Relaxed structures: BaTiO3

A uniaxial stress strained BaTiO3 along [010]. Positive strain is tensile. The atoms and the rest of the lattice relaxed, so that the only stress is the imposed one.

BaTiO3 (Amm2), -1.5% uniaxial strain along [010], relaxed in PBEsol (VASP):
{"group": "Amm2", "cell": {"a": 3.983, "b": 5.599, "c": 5.698}, "sites": [["Ba", "2a", 0, 0, 0.0022], ["O", "2a", 0, 0, 0.4898], ["O", "4e", 0.5, 0.2467, 0.7366], ["Ti", "2b", 0.5, 0, 0.5147]]}

BaTiO3 (Amm2), +1.5% uniaxial strain along [010], relaxed in PBEsol (VASP):
{"group": "Amm2", "cell": {"a": 3.938, "b": 5.769, "c": 5.72}, "sites": [["Ba", "2a", 0, 0, 0.0048], ["O", "2a", 0, 0, 0.486], ["O", "4e", 0.5, 0.2426, 0.7344], ["Ti", "2b", 0.5, 0, 0.5202]]}

BaTiO3 (Amm2), +3% uniaxial strain along [010], relaxed in PBEsol (VASP):
{"group": "Amm2", "cell": {"a": 3.914, "b": 5.855, "c": 5.74}, "sites": [["Ba", "2a", 0, 0, 0.0062], ["O", "2a", 0, 0, 0.4836], ["O", "4e", 0.5, 0.24, 0.7335], ["Ti", "2b", 0.5, 0, 0.523]]}

BaTiO3 (Amm2), +3% uniaxial strain along [010], other dimensions held, relaxed in PBEsol (VASP):
{"group": "Amm2", "cell": {"a": 3.961, "b": 5.855, "c": 5.707}, "sites": [["Ba", "2a", 0, 0, 0.0055], ["O", "2a", 0, 0, 0.4857], ["O", "4e", 0.5, 0.2407, 0.7334], ["Ti", "2b", 0.5, 0, 0.5219]]}
